Relaxed structures: SiS2

In SiS2, every Si atom was replaced by Ge or Sn. Each began in the structure of SiS2, and the atoms and the lattice relaxed within its symmetry.

GeS2 (P6222), unstable to distortion according to a learned potential, relaxed in PBEsol (VASP):
{"group": "P6_222", "cell": {"a": 6.503, "c": 7.056}, "sites": [["Ge", "3c", 0, 0.5, "2/3"], ["S", "6j", 0.1619, 0.3238, 0.5]]}

SnS2 (P6222), relaxed in PBEsol (VASP):
{"group": "P6_222", "cell": {"a": 6.909, "c": 7.712}, "sites": [["S", "6j", 0.1591, 0.3182, 0.5], ["Sn", "3c", 0, 0.5, "2/3"]]}

GeS2 (P6222), held on the lattice of SiS2, relaxed in PBEsol (VASP):
{"group": "P6_222", "cell": {"a": 6.262, "c": 6.9}, "sites": [["Ge", "3c", 0, 0.5, "2/3"], ["S", "6j", 0.1557, 0.3114, 0.5]]}
